Computed properties of Ti3VS6Se2 (P3m1)

Ti3VS6Se2 was modelled from W3MoS6Se2 (P3m1; itself made from WS2 by substitution) by replacing Mo by V, then replacing W by Ti.

Method
The geometry is from rVV10 (VASP, 500 eV cutoff) under symmetry constraints. Single-point runs followed with r2SCAN (our DFT code) and LDA (our DFT code).

Computing times, on virtual CPUs of a shared Intel Xeon (Granite Rapids) server
Method | k-points | One run
rVV10 (VASP) | 10×10×1 | not given
LDA (our DFT code) | 10×10×1 | 2.7 min on 2 CPUs
r2SCAN (our DFT code) | 10×10×1 | 4.4 min on 1 CPU
HSEsol (our DFT code) | 6×6×1 | 3.9 min on 4 CPUs
One run is the wall time to compute the 12-atom cell from scratch, at fixed geometry with those k-points, plus any analysis of its bands, orbitals and charges, which differs between methods.

The formation energy's elemental references include the S8 molecule. The density of states is a broadened average over interpolated bands, and can be 20% or more from the value at the Fermi level itself. The spins were started parallel, and another order may lie lower. The geometry comes from the rVV10 functional, which tends to make lattice constants too large, by up to about 3%.

Properties
Property | rVV10 | r2SCAN | LDA
Formation energy (eV/atom) | −1.116 | n/a | n/a
Spin moment per atom (μB) | 0.07 | 0.08 | 0.06
Volume per atom (Å³) | 20.01 | n/a | n/a
Density of states within 0.4 eV of E_F (states/eV per atom) | 0.51 | 0.40 | 0.57

It has no band gap in rVV10, and the states at the Fermi level are mainly Ti d.

Structure
data_Ti3VS6Se2
_symmetry_space_group_name_H-M 'P3m1'
_symmetry_Int_Tables_number 156
_cell_length_a 3.376
_cell_length_b 3.376
_cell_length_c 24.327
_cell_angle_alpha 90
_cell_angle_beta 90
_cell_angle_gamma 120
loop_
_atom_site_label
_atom_site_fract_x
_atom_site_fract_y
_atom_site_fract_z
S1 0.3333 0.6667 0.0649
S2 0 0 0.4396
S3 0.3333 0.6667 0.1889
S4 0 0 0.8083
S5 0.3333 0.6667 0.561
S6 0.3333 0.6667 0.685
Se1 0 0 0.3142
Se2 0 0 0.9384
V1 0.3333 0.6667 0.3824
Ti1 0 0 0.1267
Ti2 0 0 0.6231
Ti3 0.3333 0.6667 0.8675